Computed properties of CdCrSe2 (R3m)

The starting structure is that of CdMnTe2 (R3m), with Te replaced by Se and Mn replaced by Cr.

We optimised the atoms and lattice with plane-wave PBEsol in VASP, keeping the symmetry. For comparison we relaxed it with the machine-learned potential PET-OMat-S.

Computing times, on virtual CPUs of a shared server
Method | k-points | One run
PBEsol (VASP) | 10×10×10 | 2.5 min on 4 CPUs
PET-OMat-S | n/a | under 1 s on 1 CPU
One run is the wall time to compute the 4-atom cell from scratch, at fixed geometry with those k-points, plus any analysis of its bands, orbitals and charges, which differs between methods.

The density of states is a broadened average over interpolated bands, and can be 20% or more from the value at the Fermi level itself. The Fermi velocity is from interpolated bands, which at times puts it 10 to 20% too low. Bulk CdCrSe2 was computed with parallel spins. At its relaxed geometry under PBEsol, one antiparallel start ends about 115 meV per magnetic atom higher, and no other order was tried.

The crystal is trigonal (R3m). Its primitive cell in JSON:
{"lattice_angstrom": [[2.0762, 3.596, 0.0], [-2.0762, 3.596, 0.0], [0.0, -2.3973, 6.8616]], "species": ["Cr", "Se", "Se", "Cd"], "fractional": [[0.5018, 0.5018, 0.5053], [0.8693, 0.8693, 0.6078], [0.3814, 0.3814, 0.1441], [0.9976, 0.9976, 0.9928]]}

At 0 K, PET-OMat-S finds no imaginary vibration in a supercell of 16 atoms.

Property | PBEsol | PET-OMat-S
Formation energy (eV/atom) | −0.246 | −0.356
Spin moment per atom (μB) | 1.00 | n/a
Volume per atom (Å³) | 25.61 | 27.02
Bulk modulus (GPa) | n/a | 48
Density of states at E_F (states/eV per atom) | 0.52 | n/a
Mean Fermi velocity (10⁵ m/s) | 3.0 | n/a

It has no band gap in PBEsol, and the states at the Fermi level are mainly Cr d.